Relaxed structures: Fe9PtNi2

Hydrostatic pressure was applied to Fe9PtNi2. The atoms and the lattice relaxed at each pressure.

Fe9PtNi2 (P4/mmm), at 5 GPa, spin-polarized, relaxed in PBEsol (VASP):
{"group": "P4/mmm", "cell": {"a": 3.737, "c": 9.613}, "sites": [["Fe", "1c", 0.5, 0.5, 0], ["Fe", "2e", 0, 0.5, 0.5], ["Fe", "2h", 0.5, 0.5, 0.3413], ["Fe", "4i", 0, 0.5, 0.1807], ["Ni", "2g", 0, 0, 0.3417], ["Pt", "1a", 0, 0, 0]]}

Fe9PtNi2 (P4/mmm), at 10 GPa, spin-polarized, relaxed in PBEsol (VASP):
{"group": "P4/mmm", "cell": {"a": 3.49, "c": 10.318}, "sites": [["Fe", "1c", 0.5, 0.5, 0], ["Fe", "2e", 0, 0.5, 0.5], ["Fe", "2h", 0.5, 0.5, 0.3377], ["Fe", "4i", 0, 0.5, 0.1779], ["Ni", "2g", 0, 0, 0.338], ["Pt", "1a", 0, 0, 0]]}

Fe9PtNi2 (P4/mmm), at 15 GPa, spin-polarized, relaxed in PBEsol (VASP):
{"group": "P4/mmm", "cell": {"a": 3.813, "c": 8.929}, "sites": [["Fe", "1c", 0.5, 0.5, 0], ["Fe", "2e", 0, 0.5, 0.5], ["Fe", "2h", 0.5, 0.5, 0.34], ["Fe", "4i", 0, 0.5, 0.18], ["Ni", "2g", 0, 0, 0.3447], ["Pt", "1a", 0, 0, 0]]}
